Relaxed structures: Ba2AuCu

One point defect at a time was put into Ba2AuCu: Ba vacancy (6-fold site); Au vacancy. The perfect cell has 24 atoms. Its lattice was held, and the atoms relaxed.

A neutral Ba vacancy (6-fold site) in Ba2AuCu (Amm2), 24-atom cell, relaxed in r2SCAN:
{"group": "Imm2", "cell": {"a": 9.306, "b": 13.856, "c": 12.368}, "sites": [["Au", "4c", 0.2476, 0.5, 0.9223], ["Au", "8e", 0.247, 0.3222, 0.4175], ["Ba", "2b", 0, 0.5, 0.4949], ["Ba", "4c", 0.2367, 0, 0.742], ["Ba", "4d", 0, 0.1665, 0.5038], ["Ba", "4d", 0, 0.3399, 0.0014], ["Ba", "8e", 0.2419, 0.1605, 0.2155], ["Cu", "2a", 0, 0, 0.3231], ["Cu", "2b", 0, 0.5, 0.8011], ["Cu", "4d", 0, 0.1786, 0.8113], ["Cu", "4d", 0, 0.3312, 0.3043]]}

A neutral Ba vacancy (6-fold site) in Ba2AuCu (Amm2), 24-atom cell, relaxed in PBEsol:
{"group": "Imm2", "cell": {"a": 9.167, "b": 13.581, "c": 12.092}, "sites": [["Au", "4c", 0.2472, 0.5, 0.9246], ["Au", "8e", 0.2476, 0.3229, 0.418], ["Ba", "2b", 0, 0.5, 0.4949], ["Ba", "4c", 0.2374, 0, 0.7387], ["Ba", "4d", 0, 0.1673, 0.5051], ["Ba", "4d", 0, 0.339, 0.003], ["Ba", "8e", 0.2419, 0.1604, 0.2155], ["Cu", "2a", 0, 0, 0.3226], ["Cu", "2b", 0, 0.5, 0.8022], ["Cu", "4d", 0, 0.179, 0.8094], ["Cu", "4d", 0, 0.3317, 0.303]]}

A neutral Au vacancy in Ba2AuCu (Amm2), 24-atom cell, relaxed in r2SCAN:
{"group": "Imm2", "cell": {"a": 9.306, "b": 13.856, "c": 12.368}, "sites": [["Au", "2a", 0, 0, 0.6709], ["Au", "4d", 0, 0.1718, 0.1719], ["Au", "4d", 0, 0.3331, 0.6793], ["Ba", "2a", 0, 0, 0.9753], ["Ba", "2b", 0, 0.5, 0.4871], ["Ba", "4c", 0.2451, 0, 0.2522], ["Ba", "4d", 0, 0.1735, 0.4729], ["Ba", "4d", 0, 0.34, 0.9762], ["Ba", "8e", 0.2451, 0.1662, 0.749], ["Cu", "4c", 0.2288, 0, 0.5414], ["Cu", "8e", 0.2481, 0.1671, 0.0581]]}

A neutral Au vacancy in Ba2AuCu (Amm2), 24-atom cell, relaxed in PBEsol:
{"group": "Imm2", "cell": {"a": 9.167, "b": 13.581, "c": 12.092}, "sites": [["Au", "2b", 0, 0.5, 0.1734], ["Au", "4d", 0, 0.1674, 0.1785], ["Au", "4d", 0, 0.3284, 0.6722], ["Ba", "2a", 0, 0, 0.9849], ["Ba", "2b", 0, 0.5, 0.4743], ["Ba", "4c", 0.2455, 0.5, 0.7521], ["Ba", "4d", 0, 0.1608, 0.4746], ["Ba", "4d", 0, 0.3285, 0.9733], ["Ba", "8e", 0.2462, 0.3336, 0.2503], ["Cu", "4c", 0.2333, 0.5, 0.0429], ["Cu", "8e", 0.2492, 0.3326, 0.557]]}
